Relaxed structures: RuRhCo2

Biaxial strain was applied to RuRhCo2 in the (100) plane. Positive strain is tensile. Indices refer to the conventional cell of the ordered crystal (C2/m). On the hexagonal axes of the simpler crystal in which Ru and Rh aren't told apart, (100) is of the type {0001}. The atoms and the rest of the lattice relaxed, so that the only stress is the imposed one.

RuRhCo2 (C2/m), -1% biaxial strain in the (100) plane, spin-polarized, relaxed in PBE (VASP):
{"group": "C2/m", "cell": {"a": 8.544, "b": 2.597, "c": 4.515, "beta": 99.93}, "sites": [["Co", "4i", 0.2486, 0.5, 0.7442], ["Rh", "2b", 0, 0.5, 0], ["Ru", "2c", 0, 0, 0.5]]}

RuRhCo2 (C2/m), +1% biaxial strain in the (100) plane, spin-polarized, relaxed in PBE (VASP):
{"group": "C2/m", "cell": {"a": 8.472, "b": 2.65, "c": 4.606, "beta": 100.28}, "sites": [["Co", "4i", 0.2486, 0.5, 0.7418], ["Rh", "2b", 0, 0.5, 0], ["Ru", "2c", 0, 0, 0.5]]}

RuRhCo2 (C2/m), +2% biaxial strain in the (100) plane, spin-polarized, relaxed in PBE (VASP):
{"group": "C2/m", "cell": {"a": 8.435, "b": 2.676, "c": 4.652, "beta": 100.47}, "sites": [["Co", "4i", 0.2486, 0.5, 0.7404], ["Rh", "2b", 0, 0.5, 0], ["Ru", "2c", 0, 0, 0.5]]}

RuRhCo2 (C2/m), +2% biaxial strain in the (100) plane, other dimensions held, spin-polarized, relaxed in PBE (VASP):
{"group": "C2/m", "cell": {"a": 8.513, "b": 2.676, "c": 4.652, "beta": 100.3}, "sites": [["Co", "4i", 0.2486, 0.5, 0.7409], ["Rh", "2b", 0, 0.5, 0], ["Ru", "2c", 0, 0, 0.5]]}
